Crystal record: BaPd2Zn (R-3m)

BaPd2Zn was modelled from BaPd2Ga (R-3m) by replacing Ga by Zn.

How was it computed?
The geometry is from r2SCAN (500 eV cutoff) under symmetry constraints. Values from the hybrid HSE06 follow a separate relaxation.

Computing times, on virtual CPUs of a shared AMD EPYC server
Method | k-points | One run
r2SCAN | 10×10×10 | 59 s on 1 CPU
r2SCAN+rVV10 | 10×10×10 | 36 s on 1 CPU
HSEsol | 8×8×8 | 52 s on 4 CPUs
HSE06 | 8×8×8 | 47 s on 6 CPUs
One run is the wall time to compute the 4-atom cell from scratch, at fixed geometry with those k-points, plus any analysis of its bands, orbitals and charges, which differs between methods.

The plasma energy is the unscreened one, from the bands' slopes on the Fermi surface, which was sampled on a fine grid of its own, and not on the k-mesh. It is not the plasmon's energy, which is shifted by transitions between bands. Among metals that have been measured, Drude fits to optical data mostly come within 10% of such values for simple and noble metals. They are up to about 40% lower for transition metals and their compounds, and lower still for strongly correlated ones. The mean over directions is a root mean square, and can be far from the value in any one direction: here the values in the basal plane and along c differ by a factor of up to 1.7. The resistivity is only the part that phonons cause in a perfect, ordered crystal, by the Boltzmann equation with harmonic phonons and no thermal expansion. In tests, half of 74 compounds measured 1.1 to 2 times r2SCAN's value, or 1.2 to 2.1 times PBEsol's, in part from their defects. A quarter measured more, carbides often several times as much, and a few about a third less than was computed. The mean over directions is the inverse of the mean conductivity, and is near a polycrystal's value. HSE06 tends to make a metal's bands too wide and its moments too large, so a GGA is often nearer to measurement.

Where are the atoms?
data_BaPd2Zn
_symmetry_space_group_name_H-M 'R-3m'
_symmetry_Int_Tables_number 166
_cell_length_a 4.449
_cell_length_b 4.449
_cell_length_c 16.375
_cell_angle_alpha 90
_cell_angle_beta 90
_cell_angle_gamma 120
loop_
_atom_site_label
_atom_site_fract_x
_atom_site_fract_y
_atom_site_fract_z
Zn1 0 0 0.5
Pd1 0 0 0.1955
Ba1 0 0 0

What does the calculation predict?
Formation energy (eV/atom): r2SCAN gives −0.604, HSE06 gives −0.703
Volume per atom (Å³): r2SCAN gives 23.39, HSE06 gives 23.77
Resistivity from phonons at 300 K (mean over directions), in μΩ cm: r2SCAN gives 12.6
Drude plasma energy (mean over directions), in eV: r2SCAN gives 4.82

It has no band gap in r2SCAN. It has none in HSEsol or HSE06 either.

What is known of its stability?
At 0 K, r2SCAN finds no imaginary vibration in a supercell of 256 atoms.